Computed properties of Li2SrPbAs2 (P-3m1)

This crystal was modelled from Li2SrPbSb2 (P-3m1) by replacing Sb by As.

How was it computed?
Structure relaxed by HSE06 in the program VASP. Relaxed separately: r2SCAN (VASP) and the machine-learned potential SevenNet-l3i5.

Computing times, on virtual CPUs of a shared Intel Xeon server
Method | k-points | One run
HSE06 (VASP) | 3×3×2 | 2.9 min on 1 CPU
r2SCAN (VASP) | 6×6×3 | 95 s on 1 CPU
TASK (VASP) | 6×6×3 | 81 s on 1 CPU
HSE06+BSE (VASP) | 7×7×4 | 19 min on 16 CPUs
SevenNet-l3i5 | n/a | under 1 s on 1 CPU
One run is the wall time to compute the 6-atom cell from scratch, at fixed geometry with those k-points, plus any analysis of its bands, orbitals and charges, which differs between methods. Semilocal runs correct the energies, forces and stresses of HSE06 (VASP) for a coarse k-mesh, and a single run's time leaves them out. The time of a method with +BSE in its name includes its semilocal bands and screening, but not the run whose gap it borrows.

A machine-learned potential finds that this structure, once disturbed, distorts and gains at least 11 meV per atom. Spin-orbit coupling is left out of the properties listed below, though the crystal holds Pb. Optical values are for the mean permittivity over polarisations, from direct transitions, broadened by 0.1 eV or more, and lack excitons, local fields and phonons. They have a k-mesh of their own (10×10×6), which can leave them a few per cent off. For HSE06 they come from its own bands, often on a coarser mesh. The onset of absorption is not the band gap. In tests on known crystals, it was typically 23% too low in PBEsol and 8% too low in r2SCAN, but 9% too high with the hybrid HSE06. The HSE06 k-mesh is coarse, which can put its gap about 0.1 eV off.

What does the calculation predict?
Property | HSE06 | r2SCAN | SevenNet-l3i5
Band gap (eV) | 0.74 | 0.69 | n/a
Formation energy (eV/atom) | −0.766 | −0.824 | −0.721
Volume per atom (Å³) | 22.74 | 22.84 | 22.92
Onset of strong absorption (10 per μm), in eV | 1.70 | 1.48 | n/a
Reflectance at 589 nm (%) | 51.3 | 54.6 | n/a
Refractive index at 589 nm | 5.29 | 4.96 | n/a

In HSE06 the valence edge is mainly As p and Pb s. TASK in the program VASP disagrees on the band gap, giving 1.14 eV. All-electron PBEsol in the program Elk disagrees on the band gap, giving 0.35 eV.

What is known of its stability?
At 0 K, PBEsol in the program VASP finds no imaginary vibration at the zone centre.

Where are the atoms?
The crystal is trigonal (P-3m1). Its primitive cell in extended XYZ format, in Å:
6
Lattice="4.5077 0 0 -2.2539 3.9038 0 0 0 7.7518" pbc="T T T"
Li 0 2.603 2.357
Li 2.254 1.301 5.395
Sr 0 0 0
As 0 2.603 5.784
As 2.254 1.301 1.968
Pb 0 0 3.876